Crystal record: CrCo2Ni9 (P4/mmm)

The starting structure is a calculated one from the Alexandria database (agm005865754).

The geometry is from PBEsol (VASP, 500 eV cutoff) under symmetry constraints. Single-point runs followed with the hybrid HSE06 (our DFT code).

Computing times, on virtual CPUs of a shared AMD EPYC server
Method | k-points | One run
PBEsol (VASP) | 9×9×3 | not given
MGGAC (VASP) | 9×9×3 | not given
r2SCAN (our DFT code) | 9×9×3 | 1.8 min on 2 CPUs
HSE06 (our DFT code) | 9×9×3 | 78 s on 16 CPUs
HISS (our DFT code) | 9×9×3 | 68 s on 16 CPUs
PBEsol+DMFT (w2dynamics) | 10×10×4 | not given
One run is the wall time to compute the 12-atom cell from scratch, at fixed geometry with those k-points, plus any analysis of its bands, orbitals and charges, which differs between methods. DMFT's k-points and times are for primitive cells, which can have fewer atoms, and one run covers its bands and all the iterations of its loop.

The anisotropy is the energy with the spins across an axis, as a mean over such directions, less that with them along it. Here that axis is the crystal's main axis of symmetry. It is the spin-orbit part alone, with no dipolar or shape energy, for a perfectly ordered crystal at 0 K, from the magnetic force theorem on a finer k-mesh than the one listed (in the first method, 19×19×6). In tests on 17 metals, PBEsol gave the measured sign for 16, but came within a factor of two for only 10. HSE06 tends to make a metal's bands too wide and its moments too large, so a GGA is often nearer to measurement. The spins were started parallel, and another order may lie lower.

{"space_group": "P4/mmm (No. 123)", "abc_angstrom": [3.467, 3.467, 10.454], "angles": [90, 90, 90], "sites": [["Cr", "1a", 0, 0, 0], ["Co", "2g", 0, 0, 0.3355], ["Ni", "1c", 0.5, 0.5, 0], ["Ni", "2e", 0, 0.5, 0.5], ["Ni", "2h", 0.5, 0.5, 0.3339], ["Ni", "4i", 0, 0.5, 0.1671]]}

At 0 K, PBEsol in our DFT code finds no imaginary vibration at the zone centre. In PBEsol it is unstable against its elements.

Property | Method and value
Formation energy (eV/atom) | PBEsol gives 0.024
Spin moment per atom (μB) | PBEsol gives 0.77, HSE06 gives 1.20
Volume per atom (Å³) | PBEsol gives 10.47
Magnetocrystalline anisotropy (positive for an easy axis), in meV/atom | PBEsol gives −0.002

It has no band gap in PBEsol, and the states at the Fermi level are mainly Ni d and Co d. It has none in HSE06 or HISS either. Dynamical mean-field theory (PBEsol+DMFT in w2dynamics; U = 7.3 eV and J = 0.88 eV on Co d; U = 4.5 eV and J = 0.7 eV on Cr d; U = 8.5 eV and J = 0.93 eV on Ni d) describes the paramagnet at 600 K. Such results depend on U and J. The paramagnet is a metal whose quasiparticles are damped, so its mass enhancement is rough. It has a mass enhancement of 3.0 and unscreened d moments of up to 1.9 μB.